Computed properties of CoAu2In2 (P3m1)

The starting structure is that of Au3In2 (P-3m1), with 1/3 of the Au replaced by Co in one ordered arrangement.

Our DFT code relaxed the cell in PBEsol, with our DFT code's soft PAW datasets, plane waves to 420 eV, Gaussian smearing of 0.1 eV. That geometry also served for r2SCAN+SOC (VASP). A copy was also relaxed with the hybrid HSE06 (our DFT code).

Computing times, on virtual CPUs of a shared AMD EPYC server
Method | k-points | One run
PBEsol (our DFT code) | 10×10×7 | 85 s on 1 CPU
r2SCAN+SOC (VASP) | 10×10×7 | not given
r2SCAN (our DFT code) | 10×10×7 | 84 s on 1 CPU
HSE06 (our DFT code) | 8×8×6 | 4 min on 8 CPUs
RPA@PBEsol (VASP) | n/a | not given
PBEsol+DMFT (w2dynamics) | 12×12×8 | not given
One run is the wall time to compute the 5-atom cell from scratch, at fixed geometry with those k-points, plus any analysis of its bands, orbitals and charges, which differs between methods. The RPA's time for a cell covers about twenty starts of its program, on the primitive cell and several k-meshes, which count as one run. DMFT's k-points and times are for primitive cells, which can have fewer atoms, and one run covers its bands and all the iterations of its loop.

HSE06 tends to make a metal's bands too wide and its moments too large, so a GGA is often nearer to measurement. The density of states is a broadened average over interpolated bands, and can be 20% or more from the value at the Fermi level itself. Bulk CoAu2In2 was computed with parallel spins. At its relaxed geometry under PBEsol, the lower of two antiparallel starts ends within 15 meV per magnetic atom, so the true order is left open.

The crystal is trigonal (P3m1). Its primitive cell in POSCAR format:
CoAu2In2
1.0
4.4162 0 0
-2.2081 3.8246 0
0 0 5.5023
Co In Au
1 2 2
Direct
0.3333 0.6667 0.139
0.6667 0.3333 0.3301
0.3333 0.6667 0.6348
0.6667 0.3333 0.8315
0 0 0.0646

At 0 K, PBEsol finds no imaginary vibration at the zone centre, though r2SCAN in our DFT code finds it unstable against strain. The RPA's numerical error is about 5 meV per atom in a crystal with a clear gap and 15 in one without (40 in a magnetic metal), or at times three times that, so it doesn't resolve smaller differences. Its formation energies count from magnetic elements whose own energies can be 0.1 to 0.2 eV per atom off. In RPA@PBEsol (VASP), at the PBEsol geometry and so with some strain energy, this crystal's formation energy from the elements is −0.013 eV/atom.

Formation energy (eV/atom): PBEsol gives −0.007
Spin moment per atom (μB): PBEsol gives 0.19, HSE06 gives 0.40, r2SCAN+SOC gives 0.30
Volume per atom (Å³): PBEsol gives 18.59
Density of states at E_F (states/eV per atom): PBEsol gives 0.76, HSE06 gives 0.25, r2SCAN+SOC gives 0.50
Highest phonon at Γ (cm⁻¹): PBEsol gives 195

It has no band gap in PBEsol, and the states at the Fermi level are mainly Co d. It has none in HSE06 either. OptPBE-vdW in the program VASP disagrees on the volume per atom, giving 19.95 Å³. Dynamical mean-field theory (PBEsol+DMFT in w2dynamics; U = 7.3 eV and J = 0.88 eV on Co d) describes the paramagnet at 600 K. Such results depend on U and J. The paramagnet is a Fermi liquid. It has a mass enhancement of 1.8 and no large unscreened d moment.